Zr4Ru3PtGe4 (Pm)

This crystal was built from ZrNiGe (Pnma) by replacing Ni by Ru, then replacing 25% of the Ru by Pt in an ordered pattern.

How was it computed?
We optimised the atoms and lattice with plane-wave r2SCAN in VASP, keeping the symmetry. For comparison we relaxed it with PBEsol (VASP) and the machine-learned potential PET-OMat-S.

Computing times, on virtual CPUs of a shared Intel Xeon server
Method | k-points | One run
r2SCAN (VASP) | 5×8×5 | not given
r2SCAN (GPAW) | 5×8×5 | 6.9 min on 8 CPUs
PBEsol (VASP) | 5×8×5 | not given
PET-OMat-S | n/a | under 1 s on 1 CPU
One run is the wall time to compute the 12-atom cell from scratch, at fixed geometry with those k-points, plus any analysis of its bands, orbitals and charges, which differs between methods.

The density of states is a broadened average over interpolated bands, and can be 20% or more from the value at the Fermi level itself.

What does the calculation predict?
Property | r2SCAN | PBEsol | PET-OMat-S
Formation energy (eV/atom) | −0.883 | −0.854 | −0.798
Volume per atom (Å³) | 16.85 | 16.51 | 17.11
Bulk modulus (GPa) | n/a | n/a | 164
Density of states within 0.4 eV of E_F (states/eV per atom) | 0.48 | 0.56 | n/a

It has no band gap in r2SCAN, and the states at the Fermi level are mainly Zr d and Ru d.

What is known of its stability?
At 0 K, PET-OMat-S finds no imaginary vibration in a supercell of 48 atoms.

Where are the atoms?
The crystal is monoclinic, Pm (No. 6), with a = 6.576 Å, b = 4.058 Å, c = 7.578 Å, β = 90.3°. Its sites are Pt 1a (0.657, 0, 0.069); Ru 1b (0.351, 1/2, 0.933), 1b (0.846, 1/2, 0.561), 1a (0.157, 0, 0.434); Ge 1a (0.776, 0, 0.392), 1b (0.222, 1/2, 0.617), 1b (0.730, 1/2, 0.875), 1a (0.267, 0, 0.115); Zr 1a (0.512, 0, 0.694), 1b (0.475, 1/2, 0.311), 1b (0.984, 1/2, 0.192), 1a (0.023, 0, 0.807).